Relaxed structures: MgHg2Zn3Te6

A uniaxial stress strained MgHg2Zn3Te6 along [0001]. Positive strain is tensile. The atoms and the rest of the lattice relaxed, so that the only stress is the imposed one.

MgHg2Zn3Te6 (P3m1), relaxed in BLYP+U (VASP):
{"group": "P3m1", "cell": {"a": 4.605, "c": 22.773}, "sites": [["Hg", "1a", 0, 0, 0.8373], ["Hg", "1c", "2/3", "1/3", 0.3319], ["Mg", "1a", 0, 0, 0.5028], ["Te", "1a", 0, 0, 0.281], ["Te", "1a", 0, 0, 0.6288], ["Te", "1a", 0, 0, 0.9661], ["Te", "1c", "2/3", "1/3", 0.1237], ["Te", "1c", "2/3", "1/3", 0.4607], ["Te", "1c", "2/3", "1/3", 0.7863], ["Zn", "1a", 0, 0, 0.1613], ["Zn", "1c", "2/3", "1/3", 0.0034], ["Zn", "1c", "2/3", "1/3", 0.6666]]}

MgHg2Zn3Te6 (P3m1), relaxed in vdW-DF3-opt1 (Quantum ESPRESSO):
{"group": "P3m1", "cell": {"a": 4.438, "c": 22.06}, "sites": [["Hg", "1a", 0, 0, 0.8386], ["Hg", "1c", "2/3", "1/3", 0.3312], ["Mg", "1a", 0, 0, 0.5035], ["Te", "1a", 0, 0, 0.2802], ["Te", "1a", 0, 0, 0.6303], ["Te", "1a", 0, 0, 0.966], ["Te", "1c", "2/3", "1/3", 0.1233], ["Te", "1c", "2/3", "1/3", 0.4585], ["Te", "1c", "2/3", "1/3", 0.7874], ["Zn", "1a", 0, 0, 0.1604], ["Zn", "1c", "2/3", "1/3", 0.0028], ["Zn", "1c", "2/3", "1/3", 0.6676]]}

MgHg2Zn3Te6 (P3m1), -1.2% uniaxial strain along [0001], relaxed in HSE06 (our DFT code):
{"group": "P3m1", "cell": {"a": 4.487, "c": 21.827}, "sites": [["Hg", "1a", 0, 0, 0.8368], ["Hg", "1c", "2/3", "1/3", 0.3305], ["Mg", "1a", 0, 0, 0.5024], ["Te", "1a", 0, 0, 0.2825], ["Te", "1a", 0, 0, 0.6302], ["Te", "1a", 0, 0, 0.9655], ["Te", "1c", "2/3", "1/3", 0.1242], ["Te", "1c", "2/3", "1/3", 0.4591], ["Te", "1c", "2/3", "1/3", 0.7887], ["Zn", "1a", 0, 0, 0.1608], ["Zn", "1c", "2/3", "1/3", 0.0021], ["Zn", "1c", "2/3", "1/3", 0.6671]]}

MgHg2Zn3Te6 (P3m1), -1.2% uniaxial strain along [0001], relaxed in PBEsol (our DFT code):
{"group": "P3m1", "cell": {"a": 4.438, "c": 21.659}, "sites": [["Hg", "1a", 0, 0, 0.8377], ["Hg", "1c", "2/3", "1/3", 0.3298], ["Mg", "1a", 0, 0, 0.503], ["Te", "1a", 0, 0, 0.2811], ["Te", "1a", 0, 0, 0.6315], ["Te", "1a", 0, 0, 0.9663], ["Te", "1c", "2/3", "1/3", 0.1239], ["Te", "1c", "2/3", "1/3", 0.4582], ["Te", "1c", "2/3", "1/3", 0.7887], ["Zn", "1a", 0, 0, 0.1599], ["Zn", "1c", "2/3", "1/3", 0.0022], ["Zn", "1c", "2/3", "1/3", 0.6676]]}

MgHg2Zn3Te6 (P3m1), -1.2% uniaxial strain along [0001], relaxed in r2SCAN (our DFT code):
{"group": "P3m1", "cell": {"a": 4.472, "c": 21.838}, "sites": [["Hg", "1a", 0, 0, 0.8375], ["Hg", "1c", "2/3", "1/3", 0.3305], ["Mg", "1a", 0, 0, 0.5027], ["Te", "1a", 0, 0, 0.2813], ["Te", "1a", 0, 0, 0.6306], ["Te", "1a", 0, 0, 0.9662], ["Te", "1c", "2/3", "1/3", 0.124], ["Te", "1c", "2/3", "1/3", 0.459], ["Te", "1c", "2/3", "1/3", 0.7881], ["Zn", "1a", 0, 0, 0.1604], ["Zn", "1c", "2/3", "1/3", 0.0024], ["Zn", "1c", "2/3", "1/3", 0.6673]]}

MgHg2Zn3Te6 (P3m1), -1.2% uniaxial strain along [0001], relaxed in BLYP+U (VASP):
{"group": "P3m1", "cell": {"a": 4.618, "c": 22.499}, "sites": [["Hg", "1a", 0, 0, 0.8368], ["Hg", "1c", "2/3", "1/3", 0.3317], ["Mg", "1a", 0, 0, 0.5025], ["Te", "1a", 0, 0, 0.2814], ["Te", "1a", 0, 0, 0.6291], ["Te", "1a", 0, 0, 0.9664], ["Te", "1c", "2/3", "1/3", 0.1241], ["Te", "1c", "2/3", "1/3", 0.4612], ["Te", "1c", "2/3", "1/3", 0.7866], ["Zn", "1a", 0, 0, 0.161], ["Zn", "1c", "2/3", "1/3", 0.003], ["Zn", "1c", "2/3", "1/3", 0.6662]]}

MgHg2Zn3Te6 (P3m1), -1.2% uniaxial strain along [0001], relaxed in vdW-DF3-opt1 (Quantum ESPRESSO):
{"group": "P3m1", "cell": {"a": 4.453, "c": 21.796}, "sites": [["Hg", "1a", 0, 0, 0.8379], ["Hg", "1c", "2/3", "1/3", 0.3309], ["Mg", "1a", 0, 0, 0.5031], ["Te", "1a", 0, 0, 0.2808], ["Te", "1a", 0, 0, 0.6306], ["Te", "1a", 0, 0, 0.9665], ["Te", "1c", "2/3", "1/3", 0.1239], ["Te", "1c", "2/3", "1/3", 0.4593], ["Te", "1c", "2/3", "1/3", 0.7877], ["Zn", "1a", 0, 0, 0.16], ["Zn", "1c", "2/3", "1/3", 0.0024], ["Zn", "1c", "2/3", "1/3", 0.6669]]}

MgHg2Zn3Te6 (P3m1), -2.4% uniaxial strain along [0001], relaxed in HSE06 (our DFT code):
{"group": "P3m1", "cell": {"a": 4.501, "c": 21.562}, "sites": [["Hg", "1a", 0, 0, 0.8361], ["Hg", "1c", "2/3", "1/3", 0.3302], ["Mg", "1a", 0, 0, 0.5019], ["Te", "1a", 0, 0, 0.2832], ["Te", "1a", 0, 0, 0.6305], ["Te", "1a", 0, 0, 0.966], ["Te", "1c", "2/3", "1/3", 0.1248], ["Te", "1c", "2/3", "1/3", 0.4599], ["Te", "1c", "2/3", "1/3", 0.789], ["Zn", "1a", 0, 0, 0.1605], ["Zn", "1c", "2/3", "1/3", 0.0017], ["Zn", "1c", "2/3", "1/3", 0.6664]]}

MgHg2Zn3Te6 (P3m1), -2.4% uniaxial strain along [0001], relaxed in PBEsol (our DFT code):
{"group": "P3m1", "cell": {"a": 4.454, "c": 21.396}, "sites": [["Hg", "1a", 0, 0, 0.837], ["Hg", "1c", "2/3", "1/3", 0.3295], ["Mg", "1a", 0, 0, 0.5025], ["Te", "1a", 0, 0, 0.2817], ["Te", "1a", 0, 0, 0.6318], ["Te", "1a", 0, 0, 0.9668], ["Te", "1c", "2/3", "1/3", 0.1245], ["Te", "1c", "2/3", "1/3", 0.4591], ["Te", "1c", "2/3", "1/3", 0.789], ["Zn", "1a", 0, 0, 0.1595], ["Zn", "1c", "2/3", "1/3", 0.0017], ["Zn", "1c", "2/3", "1/3", 0.6669]]}

MgHg2Zn3Te6 (P3m1), -2.4% uniaxial strain along [0001], relaxed in r2SCAN (our DFT code):
{"group": "P3m1", "cell": {"a": 4.487, "c": 21.573}, "sites": [["Hg", "1a", 0, 0, 0.8368], ["Hg", "1c", "2/3", "1/3", 0.3302], ["Mg", "1a", 0, 0, 0.5022], ["Te", "1a", 0, 0, 0.282], ["Te", "1a", 0, 0, 0.6309], ["Te", "1a", 0, 0, 0.9666], ["Te", "1c", "2/3", "1/3", 0.1245], ["Te", "1c", "2/3", "1/3", 0.4598], ["Te", "1c", "2/3", "1/3", 0.7885], ["Zn", "1a", 0, 0, 0.16], ["Zn", "1c", "2/3", "1/3", 0.0019], ["Zn", "1c", "2/3", "1/3", 0.6666]]}

MgHg2Zn3Te6 (P3m1), -2.4% uniaxial strain along [0001], relaxed in BLYP+U (VASP):
{"group": "P3m1", "cell": {"a": 4.631, "c": 22.225}, "sites": [["Hg", "1a", 0, 0, 0.8363], ["Hg", "1c", "2/3", "1/3", 0.3312], ["Mg", "1a", 0, 0, 0.5021], ["Te", "1a", 0, 0, 0.2819], ["Te", "1a", 0, 0, 0.6294], ["Te", "1a", 0, 0, 0.9669], ["Te", "1c", "2/3", "1/3", 0.1245], ["Te", "1c", "2/3", "1/3", 0.4617], ["Te", "1c", "2/3", "1/3", 0.7869], ["Zn", "1a", 0, 0, 0.1607], ["Zn", "1c", "2/3", "1/3", 0.0028], ["Zn", "1c", "2/3", "1/3", 0.6658]]}

MgHg2Zn3Te6 (P3m1), -2.4% uniaxial strain along [0001], relaxed in vdW-DF3-opt1 (Quantum ESPRESSO):
{"group": "P3m1", "cell": {"a": 4.469, "c": 21.531}, "sites": [["Hg", "1a", 0, 0, 0.8372], ["Hg", "1c", "2/3", "1/3", 0.3305], ["Mg", "1a", 0, 0, 0.5026], ["Te", "1a", 0, 0, 0.2814], ["Te", "1a", 0, 0, 0.6309], ["Te", "1a", 0, 0, 0.967], ["Te", "1c", "2/3", "1/3", 0.1244], ["Te", "1c", "2/3", "1/3", 0.4601], ["Te", "1c", "2/3", "1/3", 0.788], ["Zn", "1a", 0, 0, 0.1596], ["Zn", "1c", "2/3", "1/3", 0.0019], ["Zn", "1c", "2/3", "1/3", 0.6663]]}

MgHg2Zn3Te6 (P3m1), -3.6% uniaxial strain along [0001], relaxed in HSE06 (our DFT code):
{"group": "P3m1", "cell": {"a": 4.517, "c": 21.297}, "sites": [["Hg", "1a", 0, 0, 0.8354], ["Hg", "1c", "2/3", "1/3", 0.3298], ["Mg", "1a", 0, 0, 0.5013], ["Te", "1a", 0, 0, 0.2838], ["Te", "1a", 0, 0, 0.6308], ["Te", "1a", 0, 0, 0.9665], ["Te", "1c", "2/3", "1/3", 0.1254], ["Te", "1c", "2/3", "1/3", 0.4608], ["Te", "1c", "2/3", "1/3", 0.7893], ["Zn", "1a", 0, 0, 0.1601], ["Zn", "1c", "2/3", "1/3", 0.0012], ["Zn", "1c", "2/3", "1/3", 0.6656]]}

MgHg2Zn3Te6 (P3m1), -3.6% uniaxial strain along [0001], relaxed in PBEsol (our DFT code):
{"group": "P3m1", "cell": {"a": 4.47, "c": 21.133}, "sites": [["Hg", "1a", 0, 0, 0.8363], ["Hg", "1c", "2/3", "1/3", 0.3292], ["Mg", "1a", 0, 0, 0.5019], ["Te", "1a", 0, 0, 0.2824], ["Te", "1a", 0, 0, 0.6321], ["Te", "1a", 0, 0, 0.9673], ["Te", "1c", "2/3", "1/3", 0.1251], ["Te", "1c", "2/3", "1/3", 0.46], ["Te", "1c", "2/3", "1/3", 0.7893], ["Zn", "1a", 0, 0, 0.1591], ["Zn", "1c", "2/3", "1/3", 0.0012], ["Zn", "1c", "2/3", "1/3", 0.666]]}

MgHg2Zn3Te6 (P3m1), -3.6% uniaxial strain along [0001], relaxed in r2SCAN (our DFT code):
{"group": "P3m1", "cell": {"a": 4.503, "c": 21.307}, "sites": [["Hg", "1a", 0, 0, 0.8361], ["Hg", "1c", "2/3", "1/3", 0.3298], ["Mg", "1a", 0, 0, 0.5016], ["Te", "1a", 0, 0, 0.2826], ["Te", "1a", 0, 0, 0.6312], ["Te", "1a", 0, 0, 0.9671], ["Te", "1c", "2/3", "1/3", 0.1251], ["Te", "1c", "2/3", "1/3", 0.4607], ["Te", "1c", "2/3", "1/3", 0.7888], ["Zn", "1a", 0, 0, 0.1596], ["Zn", "1c", "2/3", "1/3", 0.0014], ["Zn", "1c", "2/3", "1/3", 0.6659]]}

MgHg2Zn3Te6 (P3m1), -3.6% uniaxial strain along [0001], relaxed in BLYP+U (VASP):
{"group": "P3m1", "cell": {"a": 4.646, "c": 21.952}, "sites": [["Hg", "1a", 0, 0, 0.8357], ["Hg", "1c", "2/3", "1/3", 0.3309], ["Mg", "1a", 0, 0, 0.5016], ["Te", "1a", 0, 0, 0.2824], ["Te", "1a", 0, 0, 0.6297], ["Te", "1a", 0, 0, 0.9673], ["Te", "1c", "2/3", "1/3", 0.125], ["Te", "1c", "2/3", "1/3", 0.4624], ["Te", "1c", "2/3", "1/3", 0.7872], ["Zn", "1a", 0, 0, 0.1603], ["Zn", "1c", "2/3", "1/3", 0.0023], ["Zn", "1c", "2/3", "1/3", 0.6653]]}

MgHg2Zn3Te6 (P3m1), -3.6% uniaxial strain along [0001], relaxed in vdW-DF3-opt1 (Quantum ESPRESSO):
{"group": "P3m1", "cell": {"a": 4.485, "c": 21.266}, "sites": [["Hg", "1a", 0, 0, 0.8365], ["Hg", "1c", "2/3", "1/3", 0.3301], ["Mg", "1a", 0, 0, 0.502], ["Te", "1a", 0, 0, 0.2821], ["Te", "1a", 0, 0, 0.6313], ["Te", "1a", 0, 0, 0.9675], ["Te", "1c", "2/3", "1/3", 0.125], ["Te", "1c", "2/3", "1/3", 0.4611], ["Te", "1c", "2/3", "1/3", 0.7884], ["Zn", "1a", 0, 0, 0.1591], ["Zn", "1c", "2/3", "1/3", 0.0014], ["Zn", "1c", "2/3", "1/3", 0.6654]]}

MgHg2Zn3Te6 (P3m1), -3.6% uniaxial strain along [0001], other dimensions held, relaxed in HSE06 (our DFT code):
{"group": "P3m1", "cell": {"a": 4.473, "c": 21.297}, "sites": [["Hg", "1a", 0, 0, 0.836], ["Hg", "1c", "2/3", "1/3", 0.3302], ["Mg", "1a", 0, 0, 0.5017], ["Te", "1a", 0, 0, 0.2833], ["Te", "1a", 0, 0, 0.6307], ["Te", "1a", 0, 0, 0.9664], ["Te", "1c", "2/3", "1/3", 0.1251], ["Te", "1c", "2/3", "1/3", 0.4605], ["Te", "1c", "2/3", "1/3", 0.7889], ["Zn", "1a", 0, 0, 0.16], ["Zn", "1c", "2/3", "1/3", 0.0014], ["Zn", "1c", "2/3", "1/3", 0.6657]]}

MgHg2Zn3Te6 (P3m1), -3.6% uniaxial strain along [0001], other dimensions held, relaxed in PBEsol (our DFT code):
{"group": "P3m1", "cell": {"a": 4.423, "c": 21.133}, "sites": [["Hg", "1a", 0, 0, 0.837], ["Hg", "1c", "2/3", "1/3", 0.3297], ["Mg", "1a", 0, 0, 0.5024], ["Te", "1a", 0, 0, 0.2818], ["Te", "1a", 0, 0, 0.6319], ["Te", "1a", 0, 0, 0.9672], ["Te", "1c", "2/3", "1/3", 0.1247], ["Te", "1c", "2/3", "1/3", 0.4597], ["Te", "1c", "2/3", "1/3", 0.7889], ["Zn", "1a", 0, 0, 0.1591], ["Zn", "1c", "2/3", "1/3", 0.0014], ["Zn", "1c", "2/3", "1/3", 0.6662]]}

MgHg2Zn3Te6 (P3m1), -3.6% uniaxial strain along [0001], other dimensions held, relaxed in r2SCAN (our DFT code):
{"group": "P3m1", "cell": {"a": 4.458, "c": 21.307}, "sites": [["Hg", "1a", 0, 0, 0.8368], ["Hg", "1c", "2/3", "1/3", 0.3303], ["Mg", "1a", 0, 0, 0.5021], ["Te", "1a", 0, 0, 0.2821], ["Te", "1a", 0, 0, 0.631], ["Te", "1a", 0, 0, 0.967], ["Te", "1c", "2/3", "1/3", 0.1248], ["Te", "1c", "2/3", "1/3", 0.4604], ["Te", "1c", "2/3", "1/3", 0.7884], ["Zn", "1a", 0, 0, 0.1596], ["Zn", "1c", "2/3", "1/3", 0.0016], ["Zn", "1c", "2/3", "1/3", 0.666]]}

MgHg2Zn3Te6 (P3m1), -3.6% uniaxial strain along [0001], other dimensions held, relaxed in BLYP+U (VASP):
{"group": "P3m1", "cell": {"a": 4.605, "c": 21.952}, "sites": [["Hg", "1a", 0, 0, 0.8362], ["Hg", "1c", "2/3", "1/3", 0.3312], ["Mg", "1a", 0, 0, 0.5019], ["Te", "1a", 0, 0, 0.282], ["Te", "1a", 0, 0, 0.6296], ["Te", "1a", 0, 0, 0.9672], ["Te", "1c", "2/3", "1/3", 0.1247], ["Te", "1c", "2/3", "1/3", 0.4621], ["Te", "1c", "2/3", "1/3", 0.787], ["Zn", "1a", 0, 0, 0.1602], ["Zn", "1c", "2/3", "1/3", 0.0024], ["Zn", "1c", "2/3", "1/3", 0.6653]]}

MgHg2Zn3Te6 (P3m1), -3.6% uniaxial strain along [0001], other dimensions held, relaxed in vdW-DF3-opt1 (Quantum ESPRESSO):
{"group": "P3m1", "cell": {"a": 4.437, "c": 21.266}, "sites": [["Hg", "1a", 0, 0, 0.8372], ["Hg", "1c", "2/3", "1/3", 0.3307], ["Mg", "1a", 0, 0, 0.5025], ["Te", "1a", 0, 0, 0.2815], ["Te", "1a", 0, 0, 0.6311], ["Te", "1a", 0, 0, 0.9674], ["Te", "1c", "2/3", "1/3", 0.1247], ["Te", "1c", "2/3", "1/3", 0.4608], ["Te", "1c", "2/3", "1/3", 0.7879], ["Zn", "1a", 0, 0, 0.1591], ["Zn", "1c", "2/3", "1/3", 0.0016], ["Zn", "1c", "2/3", "1/3", 0.6655]]}
